Crystal record: MoIr3Pt4 (I4/mmm)

MoIr3Pt4 was modelled from MoCo3Ni4 (I4/mmm) by replacing Ni by Pt, then replacing Co by Ir.

Structure relaxed by r2SCAN in the program VASP. Relaxed separately: the machine-learned potential PET-OMat-S, r2SCAN-L (VASP) and LAK (VASP).

Computing times, on virtual CPUs of a shared AMD EPYC server
Method | k-points | One run
r2SCAN (VASP) | 10×10×10 | 2.7 min on 6 CPUs
r2SCAN-L (VASP) | 10×10×10 | 68 s on 12 CPUs
LAK (VASP) | 10×10×10 | 2.2 min on 8 CPUs
PET-OMat-S | n/a | under 1 s on 1 CPU
One run is the wall time to compute the 8-atom cell from scratch, at fixed geometry with those k-points, plus any analysis of its bands, orbitals and charges, which differs between methods.

Optical values are for the mean permittivity over polarisations, from direct transitions, broadened by 0.1 eV or more, and lack excitons, local fields and phonons. They have a k-mesh of their own (14×14×14), which can leave them a few per cent off. Free electrons have Gaussian fillings of 0.2 eV here, and an assumed damping of 0.1 eV. In tests on known metals, the reflectance of orange or red light was typically 5 points off, but up to 30 in coloured ones such as copper and gold. In tests on known crystals, the index and extinction at 193 nm were typically 0.1 off, and at times 0.6. r2SCAN-L is an orbital-free form of r2SCAN, which takes the density's Laplacian in place of the kinetic energy density. The density of states is a broadened average over interpolated bands, and can be 20% or more from the value at the Fermi level itself.

The crystal is tetragonal (I4/mmm). Its primitive cell in JSON:
{"lattice_angstrom": [[0.0, -3.8953, 0.0], [-3.8953, 0.0, 0.0], [1.9476, -1.9476, -7.8622]], "species": ["Ir", "Ir", "Ir", "Pt", "Pt", "Pt", "Pt", "Mo"], "fractional": [[0.5, 0.5, 0.0], [0.2557, 0.7443, 0.4886], [0.7443, 0.2557, 0.5114], [0.6225, 0.8775, 0.755], [0.3775, 0.1225, 0.245], [0.1225, 0.3775, 0.755], [0.8775, 0.6225, 0.245], [0.0, 0.0, 0.0]]}

Property | r2SCAN | PET-OMat-S | r2SCAN-L | LAK
Formation energy (eV/atom) | −0.051 | −0.066 | −0.040 | −0.038
Volume per atom (Å³) | 14.91 | 15.15 | 15.20 | 15.42
Reflectance at 589 nm (%) | 73.3 | n/a | 73.6 | n/a
Refractive index at 589 nm | 3.01 | n/a | 2.84 | n/a
Extinction coefficient at 193 nm | 1.91 | n/a | 1.73 | n/a
Bulk modulus (GPa) | n/a | 279 | n/a | n/a
Density of states at E_F (states/eV per atom) | 1.13 | n/a | 1.21 | 1.12

It has no band gap in r2SCAN, and the states at the Fermi level are mainly Pt d and Ir d.

At 0 K, PET-OMat-S finds no imaginary vibration in a supercell of 32 atoms.